Relaxed structures: CdZn5S4Se2

In CdZn5S4Se2, one Se atom in 6 (next to 1 Cd and 3 Zn) was replaced by P or Sb. All runs used one cell of 36 atoms, in which the atoms and the lattice relaxed.

P substituting for Se (next to 1 Cd and 3 Zn) in CdZn5S4Se2 (P3m1), 1 in 6, relaxed in PBE (VASP):
{"group": "P31m", "cell": {"a": 6.831, "c": 19.62}, "sites": [["Cd", "1a", 0, 0, 0.4937], ["Cd", "2b", "1/3", "2/3", 0.5026], ["P", "1a", 0, 0, 0.3665], ["S", "3c", 0, 0.3284, 0.555], ["S", "3c", 0, 0.3341, 0.2008], ["S", "3c", 0, 0.6662, 0.7124], ["S", "3c", 0, 0.6667, 0.0426], ["Se", "1a", 0, 0, 0.8783], ["Se", "2b", "1/3", "2/3", 0.366], ["Se", "2b", "1/3", "2/3", 0.8784], ["Zn", "1a", 0, 0, 0.0049], ["Zn", "2b", "1/3", "2/3", 0.0051], ["Zn", "3c", 0, 0.3155, 0.321], ["Zn", "3c", 0, 0.3326, 0.6742], ["Zn", "3c", 0, 0.6665, 0.8317], ["Zn", "3c", 0, 0.6678, 0.1631]]}

Sb substituting for Se (next to 1 Cd and 3 Zn) in CdZn5S4Se2 (P3m1), 1 in 6, spin-polarized, relaxed in PBE (VASP):
{"group": "P31m", "cell": {"a": 6.877, "c": 19.779}, "sites": [["Cd", "1a", 0, 0, 0.5092], ["Cd", "2b", "1/3", "2/3", 0.5039], ["S", "3c", 0, 0.3362, 0.1968], ["S", "3c", 0, 0.3379, 0.5587], ["S", "3c", 0, 0.6672, 0.0405], ["S", "3c", 0, 0.6682, 0.7143], ["Sb", "1a", 0, 0, 0.371], ["Se", "1a", 0, 0, 0.8781], ["Se", "2b", "1/3", "2/3", 0.366], ["Se", "2b", "1/3", "2/3", 0.878], ["Zn", "1a", 0, 0, 0.0032], ["Zn", "2b", "1/3", "2/3", 0.0035], ["Zn", "3c", 0, 0.3358, 0.6773], ["Zn", "3c", 0, 0.3407, 0.3153], ["Zn", "3c", 0, 0.6669, 0.8329], ["Zn", "3c", 0, 0.6682, 0.1596]]}
